Pd8In (I4/mmm)

The starting structure is a calculated one from the Alexandria database (agm002307151).

r2SCAN: meta-GGA DFT (our DFT code), gave the structure
HSE06: hybrid DFT (our DFT code), at the r2SCAN geometry
PBEsol: plane-wave DFT (our DFT code), relaxed for itself
PET-OMAD-S: machine-learned potential, relaxed for itself

Computing times, on virtual CPUs of a shared AMD EPYC server
Method | k-points | One run
r2SCAN (our DFT code) | 8×8×8 | 74 s on 1 CPU
r2SCAN (VASP) | 8×8×8 | not given
PBEsol (our DFT code) | 8×8×8 | 51 s on 1 CPU
r2SCAN (our DFT code, second run) | 8×8×8 | 44 s on 1 CPU
HSE06 (our DFT code) | 8×8×8 | 47 s on 16 CPUs
PET-OMAD-S | n/a | under 1 s on 1 CPU
One run is the wall time to compute the 9-atom cell from scratch, at fixed geometry with those k-points, plus any analysis of its bands, orbitals and charges, which differs between methods.

HSE06 tends to make a metal's bands too wide and its moments too large, so a GGA is often nearer to measurement. The density of states is a broadened average over interpolated bands, and can be 20% or more from the value at the Fermi level itself.

Tetragonal, I4/mmm (No. 139), with a = 8.389 Å, c = 3.927 Å
Pd 8h (0.333, 0.333, 0), 8i (0, 0.335, 0)
In 2a (0, 0, 0)

At 0 K, PBEsol finds no imaginary vibration at the zone centre.

Formation energy (eV/atom): r2SCAN gives −0.241, PBEsol gives −0.219, PET-OMAD-S gives −0.210
Volume per atom (Å³): r2SCAN gives 15.35, PBEsol gives 14.99, PET-OMAD-S gives 14.99
Bulk modulus (GPa): PBEsol gives 191, PET-OMAD-S gives 182
Density of states at E_F (states/eV per atom): r2SCAN gives 1.09, HSE06 gives 0.80, PBEsol gives 1.15
Shear modulus (GPa): PBEsol gives 56, PET-OMAD-S gives 46
Debye temperature from elasticity (K): PBEsol gives 296, PET-OMAD-S gives 269
Highest phonon at Γ (cm⁻¹): PBEsol gives 199, PET-OMAD-S gives 197

It has no band gap in r2SCAN, and the states at the Fermi level are mainly Pd d. It has none in HSE06 either.